Crystal record: La6P4SeS (C2/m)

La6P4SeS was derived from La3P2S (P-3m1) by replacing 50% of the S by Se in an ordered pattern.

The geometry is from r2SCAN (500 eV cutoff) under symmetry constraints. Values from the hybrid HSE06, PBEsol and the machine-learned potential SevenNet-0 follow a separate relaxation.

Computing times, on virtual CPUs of a shared Intel Xeon server
Method | k-points | One run
r2SCAN | 8×8×8 | 3.9 min on 8 CPUs
PBEsol | 8×8×8 | 2.8 min on 4 CPUs
HSE06 | 8×8×8 | 4.3 min on 16 CPUs
SevenNet-0 | n/a | under 1 s on 1 CPU
One run is the wall time to compute the 12-atom cell from scratch, at fixed geometry with those k-points, plus any analysis of its bands, orbitals and charges, which differs between methods.

The formation energy's elemental references include orthorhombic P and the S8 molecule. HSE06 tends to make a metal's bands too wide and its moments too large, so a GGA is often nearer to measurement. The density of states is a broadened average over interpolated bands, and can be 20% or more from the value at the Fermi level itself.

Property | r2SCAN | HSE06 | PBEsol | SevenNet-0
Formation energy (eV/atom) | −2.063 | −2.025 | −1.807 | −1.812
Volume per atom (Å³) | 27.66 | 27.31 | 26.48 | 27.62
Bulk modulus (GPa) | n/a | n/a | 79 | 71
Density of states within 0.4 eV of E_F (states/eV per atom) | 0.30 | 0.24 | 0.31 | n/a
Shear modulus (GPa) | n/a | n/a | 45 | 30
Debye temperature from elasticity (K) | n/a | n/a | 316 | 260

It has no band gap in r2SCAN, and the states at the Fermi level are mainly La d. It has none in HSE06 either.

At 0 K, r2SCAN finds no imaginary vibration at the zone centre.

Monoclinic, C2/m (No. 12), with a = 22.245 Å, b = 4.273 Å, c = 7.405 Å, β = 109.4°
P 4i (0.1662, 0, 0.500), 4i (0.3354, 0, 0.003)
Se 2a (0, 0, 0)
S 2d (0, 1/2, 1/2)
La 4i (0.2495, 0, 0.248), 4i (0.0876, 0, 0.750), 4i (0.5891, 0, 0.260)